Relaxed structures: PtAg3Cu4

Films of PtAg3Cu4 with (11-20) faces were cut to different thicknesses. Each has the bulk's composition, and bare surfaces. The in-plane lattice was held at the bulk's, and all atoms relaxed.

The (11-20) surface of PtAg3Cu4 (R3m), 4.1 Å film, relaxed in PBEsol:
24
Lattice="17.3659 -0.0064 0 -0.4269 4.7064 0 0 0 15.7248" pbc="T T F"
Ag 15.081 0.597 6.412
Ag -0.091 2.552 6.407
Ag 12.439 3.349 6.441
Pt 2.083 4.319 6.578
Cu 4.456 1.262 6.677
Cu 10.417 1.57 6.694
Cu 6.309 2.922 6.699
Cu 8.165 4.592 6.703
Ag 0.076 0.202 7.862
Cu 6.511 0.568 7.862
Ag 12.708 0.998 7.862
Pt 2.26 1.962 7.862
Cu 8.369 2.243 7.862
Ag 14.879 2.95 7.862
Cu 4.238 3.596 7.862
Cu 10.243 3.919 7.862
Cu 4.456 1.262 9.048
Cu 10.417 1.57 9.031
Cu 6.309 2.922 9.026
Cu 8.165 4.592 9.022
Pt 2.083 4.319 9.147
Ag 15.081 0.597 9.313
Ag -0.091 2.552 9.318
Ag 12.439 3.349 9.283

The (11-20) surface of PtAg3Cu4 (R3m), 5.4 Å film, relaxed in PBEsol:
32
Lattice="17.3659 -0.0064 0 -0.4269 4.7064 0 0 0 17.0873" pbc="T T F"
Ag -0.057 2.538 6.345
Ag 15.082 0.551 6.352
Ag 12.447 3.281 6.411
Pt 2.066 4.368 6.573
Cu 4.418 1.335 6.801
Cu 10.449 1.526 6.833
Cu 6.294 2.963 6.861
Cu 8.171 4.594 6.856
Ag 14.897 2.904 7.74
Ag 0.055 0.186 7.761
Cu 6.492 0.615 7.831
Ag 12.748 0.93 7.784
Pt 2.221 2.014 7.837
Cu 8.386 2.242 7.837
Cu 4.201 3.688 7.817
Cu 10.277 3.873 7.819
Cu 8.172 4.595 9.25
Ag 15.11 0.55 9.347
Cu 4.414 1.335 9.27
Cu 10.49 1.519 9.268
Ag -0.158 2.539 9.326
Cu 6.278 2.968 9.256
Ag 12.535 3.283 9.304
Pt 2.008 4.367 9.25
Cu 6.507 0.609 10.226
Cu 8.384 2.241 10.231
Cu 4.205 3.688 10.287
Cu 10.236 3.879 10.254
Pt 2.279 2.015 10.514
Ag 0.156 0.185 10.742
Ag 12.66 0.928 10.677
Ag 14.868 2.904 10.736

The (11-20) surface of PtAg3Cu4 (R3m), 6.8 Å film, relaxed in PBEsol:
40
Lattice="17.3659 -0.0064 0 -0.4269 4.7064 0 0 0 18.4497" pbc="T T F"
Ag 15.066 0.583 6.281
Ag -0.036 2.53 6.305
Ag 12.372 3.339 6.372
Pt 2.117 4.317 6.642
Cu 4.478 1.274 6.797
Cu 10.387 1.572 6.825
Cu 6.32 2.931 6.859
Cu 8.155 4.594 6.861
Ag 0.058 0.18 7.708
Ag 14.877 2.934 7.678
Ag 12.713 0.986 7.75
Pt 2.255 1.959 7.819
Cu 4.246 3.626 7.913
Cu 10.248 3.912 7.92
Cu 6.512 0.594 7.953
Cu 8.376 2.255 7.96
Ag 15.092 0.579 9.225
Cu 4.441 1.316 9.225
Cu 10.472 1.557 9.225
Ag -0.162 2.53 9.225
Cu 6.294 2.965 9.225
Ag 12.51 3.335 9.225
Pt 2.033 4.307 9.225
Cu 8.184 4.609 9.225
Cu 6.512 0.594 10.497
Cu 8.376 2.255 10.49
Cu 4.246 3.626 10.537
Cu 10.248 3.912 10.53
Pt 2.255 1.959 10.631
Ag 0.058 0.18 10.742
Ag 12.713 0.986 10.699
Ag 14.877 2.934 10.771
Cu 10.387 1.572 11.624
Cu 6.32 2.931 11.591
Cu 8.155 4.594 11.588
Cu 4.478 1.274 11.652
Pt 2.117 4.317 11.808
Ag -0.036 2.53 12.145
Ag 12.372 3.339 12.078
Ag 15.066 0.583 12.169
